Relaxed structures: TaNbO5

A uniaxial stress strained TaNbO5 along [100]. Positive strain is tensile. Indices refer to the conventional cell of the ordered crystal (Pm). The atoms and the rest of the lattice relaxed, so that the only stress is the imposed one.

TaNbO5 (Pm), -0.75% uniaxial strain along [100], relaxed in PBE (VASP):
{"group": "Pm", "cell": {"a": 3.837, "b": 3.883, "c": 6.862, "beta": 105.72}, "sites": [["Nb", "1a", 0.6389, 0, 0.7841], ["O", "1a", 0.1897, 0, 0.8722], ["O", "1a", 0.4904, 0, 0.5001], ["O", "1a", 0.8138, 0, 0.1306], ["O", "1b", 0.3539, 0.5, 0.2101], ["O", "1b", 0.6644, 0.5, 0.798], ["Ta", "1a", 0.349, 0, 0.2049]]}

TaNbO5 (Pm), -1.5% uniaxial strain along [100], relaxed in PBE (VASP):
{"group": "Pm", "cell": {"a": 3.808, "b": 3.885, "c": 6.886, "beta": 105.59}, "sites": [["Nb", "1a", 0.6394, 0, 0.7832], ["O", "1a", 0.1896, 0, 0.8731], ["O", "1a", 0.4918, 0, 0.5001], ["O", "1a", 0.8132, 0, 0.1292], ["O", "1b", 0.3543, 0.5, 0.2116], ["O", "1b", 0.6615, 0.5, 0.7963], ["Ta", "1a", 0.3502, 0, 0.2065]]}

TaNbO5 (Pm), -2.25% uniaxial strain along [100], relaxed in PBE (VASP):
{"group": "Pm", "cell": {"a": 3.779, "b": 3.887, "c": 6.914, "beta": 105.52}, "sites": [["Nb", "1a", 0.6397, 0, 0.7822], ["O", "1a", 0.1892, 0, 0.874], ["O", "1a", 0.4938, 0, 0.5], ["O", "1a", 0.8128, 0, 0.1277], ["O", "1b", 0.3555, 0.5, 0.2133], ["O", "1b", 0.6573, 0.5, 0.7947], ["Ta", "1a", 0.3518, 0, 0.2081]]}

TaNbO5 (Pm), -2.25% uniaxial strain along [100], other dimensions held, relaxed in PBE (VASP):
{"group": "Pm", "cell": {"a": 3.779, "b": 3.88, "c": 6.828, "beta": 105.51}, "sites": [["Nb", "1a", 0.6413, 0, 0.7842], ["O", "1a", 0.1897, 0, 0.873], ["O", "1a", 0.49, 0, 0.5001], ["O", "1a", 0.8124, 0, 0.1283], ["O", "1b", 0.3541, 0.5, 0.2114], ["O", "1b", 0.6628, 0.5, 0.7962], ["Ta", "1a", 0.3497, 0, 0.2069]]}
